Relaxed structures: InGeGaTe3

In InGeGaTe3, one Ga atom in 4 was replaced by Si or Zn. All runs used one cell of 24 atoms, in which the atoms and the lattice relaxed.

InGeGaTe3 (P3m1), relaxed in r2SCAN (our DFT code):
{"group": "P3m1", "cell": {"a": 4.268, "c": 10.396}, "sites": [["Ga", "1b", "1/3", "2/3", 0.3376], ["Ge", "1a", 0, 0, 0.6577], ["In", "1c", "2/3", "1/3", 0.0008], ["Te", "1a", 0, 0, 0.1743], ["Te", "1b", "1/3", "2/3", 0.8277], ["Te", "1c", "2/3", "1/3", 0.5019]]}

InGeGaTe3 (P3m1), relaxed in PBEsol (VASP):
{"group": "P3m1", "cell": {"a": 4.215, "c": 10.287}, "sites": [["Ga", "1c", "2/3", "1/3", 0.339], ["Ge", "1a", 0, 0, 0.6588], ["In", "1b", "1/3", "2/3", 0.0014], ["Te", "1a", 0, 0, 0.1774], ["Te", "1b", "1/3", "2/3", 0.4999], ["Te", "1c", "2/3", "1/3", 0.8236]]}

InGeGaTe3 (P3m1), relaxed in PBEsol+SOC (our DFT code):
{"group": "P3m1", "cell": {"a": 4.213, "c": 10.314}, "sites": [["Ga", "1b", "1/3", "2/3", 0.3391], ["Ge", "1a", 0, 0, 0.659], ["In", "1c", "2/3", "1/3", 0.0012], ["Te", "1a", 0, 0, 0.1776], ["Te", "1b", "1/3", "2/3", 0.8233], ["Te", "1c", "2/3", "1/3", 0.5]]}

Si substituting for Ga in InGeGaTe3 (P3m1), 1 in 4, relaxed in r2SCAN (our DFT code):
{"group": "P3m1", "cell": {"a": 8.558, "c": 10.321}, "sites": [["Ga", "3d", 0.0004, 0.5002, 0.3379], ["Ge", "1b", "1/3", "2/3", 0.6581], ["Ge", "3d", 0.3332, 0.1666, 0.6557], ["In", "1c", "2/3", "1/3", 0.0019], ["In", "3d", 0.1667, 0.3334, 0.0007], ["Si", "1a", 0, 0, 0.3369], ["Te", "1a", 0, 0, 0.8295], ["Te", "1b", "1/3", "2/3", 0.1715], ["Te", "1c", "2/3", "1/3", 0.5019], ["Te", "3d", 0.0028, 0.5014, 0.8279], ["Te", "3d", 0.1637, 0.3274, 0.5], ["Te", "3d", 0.3243, 0.1621, 0.1778]]}

Si substituting for Ga in InGeGaTe3 (P3m1), 1 in 4, relaxed in PBEsol (VASP):
{"group": "P3m1", "cell": {"a": 8.465, "c": 10.174}, "sites": [["Ga", "3d", 0.001, 0.5005, 0.3385], ["Ge", "1b", "1/3", "2/3", 0.6575], ["Ge", "3d", 0.3343, 0.1672, 0.6579], ["In", "1c", "2/3", "1/3", 0.0037], ["In", "3d", 0.1664, 0.3329, 0.0013], ["Si", "1a", 0, 0, 0.3394], ["Te", "1a", 0, 0, 0.8243], ["Te", "1b", "1/3", "2/3", 0.1754], ["Te", "1c", "2/3", "1/3", 0.4991], ["Te", "3d", 0.0022, 0.5011, 0.8237], ["Te", "3d", 0.1636, 0.3273, 0.4978], ["Te", "3d", 0.3253, 0.1626, 0.181]]}

Si substituting for Ga in InGeGaTe3 (P3m1), 1 in 4, relaxed in PBEsol+SOC (our DFT code):
{"group": "P3m1", "cell": {"a": 8.461, "c": 10.2}, "sites": [["Ga", "3d", 0.0013, 0.5006, 0.3387], ["Ge", "1b", "1/3", "2/3", 0.6575], ["Ge", "3d", 0.3345, 0.1673, 0.6582], ["In", "1c", "2/3", "1/3", 0.0031], ["In", "3d", 0.1664, 0.3328, 0.0014], ["Si", "1a", 0, 0, 0.3396], ["Te", "1a", 0, 0, 0.8241], ["Te", "1b", "1/3", "2/3", 0.1753], ["Te", "1c", "2/3", "1/3", 0.4994], ["Te", "3d", 0.0027, 0.5013, 0.8233], ["Te", "3d", 0.1634, 0.3268, 0.4978], ["Te", "3d", 0.3254, 0.1627, 0.181]]}

Zn substituting for Ga in InGeGaTe3 (P3m1), 1 in 4, relaxed in r2SCAN (our DFT code):
{"group": "P3m1", "cell": {"a": 8.53, "c": 10.354}, "sites": [["Ga", "3d", 0.0001, 0.5, 0.3377], ["Ge", "1b", "1/3", "2/3", 0.658], ["Ge", "3d", 0.3341, 0.167, 0.657], ["In", "1c", "2/3", "1/3", 0.0029], ["In", "3d", 0.1662, 0.3325, 0.0012], ["Te", "1a", 0, 0, 0.828], ["Te", "1b", "1/3", "2/3", 0.1724], ["Te", "1c", "2/3", "1/3", 0.5019], ["Te", "3d", 0.0022, 0.5011, 0.8271], ["Te", "3d", 0.1635, 0.3269, 0.4994], ["Te", "3d", 0.3252, 0.1626, 0.178], ["Zn", "1a", 0, 0, 0.3357]]}

Zn substituting for Ga in InGeGaTe3 (P3m1), 1 in 4, relaxed in PBEsol (VASP):
{"group": "P3m1", "cell": {"a": 8.411, "c": 10.269}, "sites": [["Ga", "3d", 0.0001, 0.5001, 0.3388], ["Ge", "1b", "1/3", "2/3", 0.6572], ["Ge", "3d", 0.3344, 0.1672, 0.6588], ["In", "1c", "2/3", "1/3", 0.0041], ["In", "3d", 0.1662, 0.3323, 0.0015], ["Te", "1a", 0, 0, 0.8227], ["Te", "1b", "1/3", "2/3", 0.1767], ["Te", "1c", "2/3", "1/3", 0.4996], ["Te", "3d", 0.0017, 0.5009, 0.823], ["Te", "3d", 0.1639, 0.3278, 0.4972], ["Te", "3d", 0.3266, 0.1633, 0.1811], ["Zn", "1a", 0, 0, 0.3386]]}

Zn substituting for Ga in InGeGaTe3 (P3m1), 1 in 4, relaxed in PBEsol+SOC (our DFT code):
{"group": "P3m1", "cell": {"a": 8.412, "c": 10.284}, "sites": [["Ga", "3d", 0.0005, 0.5003, 0.3388], ["Ge", "1b", "1/3", "2/3", 0.6571], ["Ge", "3d", 0.3349, 0.1674, 0.6589], ["In", "1c", "2/3", "1/3", 0.0039], ["In", "3d", 0.166, 0.3321, 0.0015], ["Te", "1a", 0, 0, 0.8224], ["Te", "1b", "1/3", "2/3", 0.1769], ["Te", "1c", "2/3", "1/3", 0.4996], ["Te", "3d", 0.0022, 0.5011, 0.8227], ["Te", "3d", 0.1637, 0.3274, 0.4972], ["Te", "3d", 0.3265, 0.1633, 0.1813], ["Zn", "1a", 0, 0, 0.3384]]}
